Relaxed structures: Y2PdMn3Ga4

In Y2PdMn3Ga4, every Ga atom was replaced by Al, In or Sn. Each began in the structure of Y2PdMn3Ga4, and the atoms and the lattice relaxed within its symmetry.

Y2PdMn3Ga4 (P-4m2), spin-polarized, relaxed in r2SCAN:
{"group": "P-4m2", "cell": {"a": 4.194, "c": 10.585}, "sites": [["Ga", "1c", 0.5, 0.5, 0.5], ["Ga", "1d", 0, 0, 0.5], ["Ga", "2g", 0, 0.5, 0.8618], ["Mn", "1b", 0.5, 0.5, 0], ["Mn", "2g", 0, 0.5, 0.6311], ["Pd", "1a", 0, 0, 0], ["Y", "2g", 0, 0.5, 0.2544]]}

Y2PdMn3Ga4 (P-4m2), spin-polarized, relaxed in HSE06:
{"group": "P-4m2", "cell": {"a": 4.252, "c": 10.682}, "sites": [["Ga", "1c", 0.5, 0.5, 0.5], ["Ga", "1d", 0, 0, 0.5], ["Ga", "2g", 0, 0.5, 0.8656], ["Mn", "1b", 0.5, 0.5, 0], ["Mn", "2g", 0, 0.5, 0.6348], ["Pd", "1a", 0, 0, 0], ["Y", "2g", 0, 0.5, 0.2514]]}

Y2PdMn3Ga4 (P-4m2), spin-polarized, relaxed in HSE12:
{"group": "P-4m2", "cell": {"a": 4.288, "c": 10.586}, "sites": [["Ga", "1c", 0.5, 0.5, 0.5], ["Ga", "1d", 0, 0, 0.5], ["Ga", "2g", 0, 0.5, 0.8684], ["Mn", "1b", 0.5, 0.5, 0], ["Mn", "2g", 0, 0.5, 0.6351], ["Pd", "1a", 0, 0, 0], ["Y", "2g", 0, 0.5, 0.2493]]}

Y2PdMn3Al4 (P-4m2), spin-polarized, relaxed in PBEsol:
{"group": "P-4m2", "cell": {"a": 4.029, "c": 10.919}, "sites": [["Al", "1c", 0.5, 0.5, 0.5], ["Al", "1d", 0, 0, 0.5], ["Al", "2g", 0, 0.5, 0.8622], ["Mn", "1b", 0.5, 0.5, 0], ["Mn", "2g", 0, 0.5, 0.6373], ["Pd", "1a", 0, 0, 0], ["Y", "2g", 0, 0.5, 0.2608]]}

Y2PdMn3Al4 (P-4m2), spin-polarized, relaxed in HSE06:
{"group": "P-4m2", "cell": {"a": 4.233, "c": 10.977}, "sites": [["Al", "1c", 0.5, 0.5, 0.5], ["Al", "1d", 0, 0, 0.5], ["Al", "2g", 0, 0.5, 0.8689], ["Mn", "1b", 0.5, 0.5, 0], ["Mn", "2g", 0, 0.5, 0.6398], ["Pd", "1a", 0, 0, 0], ["Y", "2g", 0, 0.5, 0.2538]]}

Y2PdMn3Al4 (P-4m2), spin-polarized, relaxed in HSE12:
{"group": "P-4m2", "cell": {"a": 4.25, "c": 10.973}, "sites": [["Al", "1c", 0.5, 0.5, 0.5], ["Al", "1d", 0, 0, 0.5], ["Al", "2g", 0, 0.5, 0.8705], ["Mn", "1b", 0.5, 0.5, 0], ["Mn", "2g", 0, 0.5, 0.6407], ["Pd", "1a", 0, 0, 0], ["Y", "2g", 0, 0.5, 0.2528]]}

Y2PdMn3In4 (P-4m2), spin-polarized, unstable to distortion according to a learned potential, relaxed in PBEsol (doubtful: two programs disagree under PBEsol):
{"group": "P-4m2", "cell": {"a": 4.151, "c": 12.109}, "sites": [["In", "1c", 0.5, 0.5, 0.5], ["In", "1d", 0, 0, 0.5], ["In", "2g", 0, 0.5, 0.8564], ["Mn", "1b", 0.5, 0.5, 0], ["Mn", "2g", 0, 0.5, 0.6445], ["Pd", "1a", 0, 0, 0], ["Y", "2g", 0, 0.5, 0.2656]]}

Y2PdMn3In4 (P-4m2), spin-polarized, unstable to distortion according to a learned potential, relaxed in HSE06:
{"group": "P-4m2", "cell": {"a": 4.3, "c": 12.31}, "sites": [["In", "1c", 0.5, 0.5, 0.5], ["In", "1d", 0, 0, 0.5], ["In", "2g", 0, 0.5, 0.8586], ["Mn", "1b", 0.5, 0.5, 0], ["Mn", "2g", 0, 0.5, 0.6451], ["Pd", "1a", 0, 0, 0], ["Y", "2g", 0, 0.5, 0.2535]]}

Y2PdMn3In4 (P-4m2), spin-polarized, unstable to distortion according to a learned potential, relaxed in HSE12:
{"group": "P-4m2", "cell": {"a": 4.298, "c": 12.375}, "sites": [["In", "1c", 0.5, 0.5, 0.5], ["In", "1d", 0, 0, 0.5], ["In", "2g", 0, 0.5, 0.8587], ["Mn", "1b", 0.5, 0.5, 0], ["Mn", "2g", 0, 0.5, 0.6456], ["Pd", "1a", 0, 0, 0], ["Y", "2g", 0, 0.5, 0.2521]]}

Y2PdMn3Sn4 (P-4m2), spin-polarized, relaxed in PBEsol (doubtful: two programs disagree under PBEsol):
{"group": "P-4m2", "cell": {"a": 4.296, "c": 11.352}, "sites": [["Mn", "1b", 0.5, 0.5, 0], ["Mn", "2g", 0, 0.5, 0.6369], ["Pd", "1a", 0, 0, 0], ["Sn", "1c", 0.5, 0.5, 0.5], ["Sn", "1d", 0, 0, 0.5], ["Sn", "2g", 0, 0.5, 0.86], ["Y", "2g", 0, 0.5, 0.2426]]}

Y2PdMn3Sn4 (P-4m2), spin-polarized, relaxed in HSE06:
{"group": "P-4m2", "cell": {"a": 4.384, "c": 12.14}, "sites": [["Mn", "1b", 0.5, 0.5, 0], ["Mn", "2g", 0, 0.5, 0.6446], ["Pd", "1a", 0, 0, 0], ["Sn", "1c", 0.5, 0.5, 0.5], ["Sn", "1d", 0, 0, 0.5], ["Sn", "2g", 0, 0.5, 0.8623], ["Y", "2g", 0, 0.5, 0.2174]]}

Y2PdMn3Sn4 (P-4m2), spin-polarized, relaxed in HSE12:
{"group": "P-4m2", "cell": {"a": 4.39, "c": 12.211}, "sites": [["Mn", "1b", 0.5, 0.5, 0], ["Mn", "2g", 0, 0.5, 0.6452], ["Pd", "1a", 0, 0, 0], ["Sn", "1c", 0.5, 0.5, 0.5], ["Sn", "1d", 0, 0, 0.5], ["Sn", "2g", 0, 0.5, 0.8625], ["Y", "2g", 0, 0.5, 0.2138]]}

Y2PdMn3Sn4 (P-4m2), held on the lattice of Y2PdMn3Ga4, spin-polarized, relaxed in r2SCAN:
{"group": "P-4m2", "cell": {"a": 4.194, "c": 10.585}, "sites": [["Mn", "1b", 0.5, 0.5, 0], ["Mn", "2g", 0, 0.5, 0.6328], ["Pd", "1a", 0, 0, 0], ["Sn", "1c", 0.5, 0.5, 0.5], ["Sn", "1d", 0, 0, 0.5], ["Sn", "2g", 0, 0.5, 0.8593], ["Y", "2g", 0, 0.5, 0.2504]]}

Y2PdMn3Sn4 (P-4m2), held on the lattice of Y2PdMn3Ga4, spin-polarized, relaxed in PBEsol:
{"group": "P-4m2", "cell": {"a": 4.053, "c": 10.637}, "sites": [["Mn", "1b", 0.5, 0.5, 0], ["Mn", "2g", 0, 0.5, 0.6366], ["Pd", "1a", 0, 0, 0], ["Sn", "1c", 0.5, 0.5, 0.5], ["Sn", "1d", 0, 0, 0.5], ["Sn", "2g", 0, 0.5, 0.8577], ["Y", "2g", 0, 0.5, 0.2568]]}

Y2PdMn3Sn4 (P-4m2), held on the lattice of Y2PdMn3Ga4, spin-polarized, relaxed in HSE06:
{"group": "P-4m2", "cell": {"a": 4.231, "c": 10.771}, "sites": [["Mn", "1b", 0.5, 0.5, 0], ["Mn", "2g", 0, 0.5, 0.6363], ["Pd", "1a", 0, 0, 0], ["Sn", "1c", 0.5, 0.5, 0.5], ["Sn", "1d", 0, 0, 0.5], ["Sn", "2g", 0, 0.5, 0.8614], ["Y", "2g", 0, 0.5, 0.2469]]}

Y2PdMn3Sn4 (P-4m2), held on the lattice of Y2PdMn3Ga4, spin-polarized, relaxed in HSE12:
{"group": "P-4m2", "cell": {"a": 4.289, "c": 10.583}, "sites": [["Mn", "1b", 0.5, 0.5, 0], ["Mn", "2g", 0, 0.5, 0.6344], ["Pd", "1a", 0, 0, 0], ["Sn", "1c", 0.5, 0.5, 0.5], ["Sn", "1d", 0, 0, 0.5], ["Sn", "2g", 0, 0.5, 0.8635], ["Y", "2g", 0, 0.5, 0.2455]]}
